Relaxed structures: BaCaMnO4

In BaCaMnO4, every Ca atom was replaced by Mg, Zn, Cd or Pb. Each began in the structure of BaCaMnO4, and the atoms and the lattice relaxed within its symmetry.

BaCaMnO4 (Fmm2), spin-polarized, relaxed in r2SCAN (VASP):
{"group": "Fmm2", "cell": {"a": 5.392, "b": 5.393, "c": 12.744}, "sites": [["Ba", "4a", 0, 0, 0.9962], ["Ca", "4a", 0, 0, 0.2789], ["Mn", "4a", 0, 0, 0.6491], ["O", "4a", 0, 0, 0.495], ["O", "4a", 0, 0, 0.7978], ["O", "8b", 0.25, 0.25, 0.1556]]}

BaCaMnO4 (started in Fmm2), spin-polarized, relaxed in PBEsol (VASP) (doubtful: it relaxed to a cell whose proportions differ from the given one's by over 8%):
{"group": "I4mm", "cell": {"a": 3.781, "c": 12.617}, "sites": [["Ba", "2a", 0, 0, 0.9967], ["Ca", "2a", 0, 0, 0.2802], ["Mn", "2a", 0, 0, 0.6488], ["O", "2a", 0, 0, 0.4932], ["O", "2a", 0, 0, 0.7988], ["O", "4b", 0, 0.5, 0.1552]]}

BaMgMnO4 (I4mm), spin-polarized, unstable to distortion according to a learned potential, relaxed in PBEsol (VASP) (doubtful: it relaxed to a cell whose proportions differ from the given one's by over 8%):
{"group": "I4mm", "cell": {"a": 3.728, "c": 13.19}, "sites": [["Ba", "2a", 0, 0, 0.9877], ["Mg", "2a", 0, 0, 0.2465], ["Mn", "2a", 0, 0, 0.6544], ["O", "2a", 0, 0, 0.5123], ["O", "2a", 0, 0, 0.7998], ["O", "4b", 0, 0.5, 0.1638]]}

BaZnMnO4 (started in Fmm2), spin-polarized, unstable to distortion according to a learned potential, relaxed in PBEsol (VASP) (doubtful: it relaxed to a cell whose proportions differ from the given one's by over 8%):
{"group": "I4mm", "cell": {"a": 3.743, "c": 13.168}, "sites": [["Ba", "2a", 0, 0, 0.0131], ["Mn", "2a", 0, 0, 0.3449], ["O", "2a", 0, 0, 0.2011], ["O", "2a", 0, 0, 0.4864], ["O", "4b", 0, 0.5, 0.3368], ["Zn", "2a", 0, 0, 0.7528]]}

BaCdMnO4 (Fmm2), spin-polarized, unstable to distortion according to a learned potential, relaxed in PBEsol (VASP) (doubtful: it relaxed to a cell whose proportions differ from the given one's by over 8%):
{"group": "Fmm2", "cell": {"a": 5.352, "b": 5.352, "c": 12.394}, "sites": [["Ba", "4a", 0, 0, 0.003], ["Cd", "4a", 0, 0, 0.7085], ["Mn", "4a", 0, 0, 0.3508], ["O", "4a", 0, 0, 0.2019], ["O", "4a", 0, 0, 0.5142], ["O", "8b", 0.25, 0.25, 0.3467]]}

BaPbMnO4 (started in I4mm), spin-polarized, unstable to distortion according to a learned potential, relaxed in PBEsol (VASP) (doubtful: it relaxed to a cell whose proportions differ from the given one's by over 8%):
{"group": "Fmm2", "cell": {"a": 5.409, "b": 5.41, "c": 13.115}, "sites": [["Ba", "4a", 0, 0, 0.9959], ["Mn", "4a", 0, 0, 0.6475], ["O", "4a", 0, 0, 0.5037], ["O", "4a", 0, 0, 0.7943], ["O", "8b", 0.25, 0.25, 0.1517], ["Pb", "4a", 0, 0, 0.2834]]}

BaPbMnO4 (Fmm2), held on the lattice of BaCaMnO4, spin-polarized, relaxed in r2SCAN (VASP):
{"group": "Fmm2", "cell": {"a": 5.391, "b": 5.392, "c": 12.752}, "sites": [["Ba", "4a", 0, 0, 0.995], ["Mn", "4a", 0, 0, 0.6472], ["O", "4a", 0, 0, 0.4999], ["O", "4a", 0, 0, 0.7956], ["O", "8b", 0.25, 0.25, 0.1517], ["Pb", "4a", 0, 0, 0.2872]]}

BaPbMnO4 (started in Fmm2), held on the lattice of BaCaMnO4, spin-polarized, relaxed in PBEsol (VASP) (doubtful: it relaxed to a cell whose proportions differ from the given one's by over 8%):
{"group": "I4mm", "cell": {"a": 3.781, "c": 12.617}, "sites": [["Ba", "2a", 0, 0, 0.0036], ["Mn", "2a", 0, 0, 0.3533], ["O", "2a", 0, 0, 0.2033], ["O", "2a", 0, 0, 0.503], ["O", "4b", 0, 0.5, 0.349], ["Pb", "2a", 0, 0, 0.7106]]}
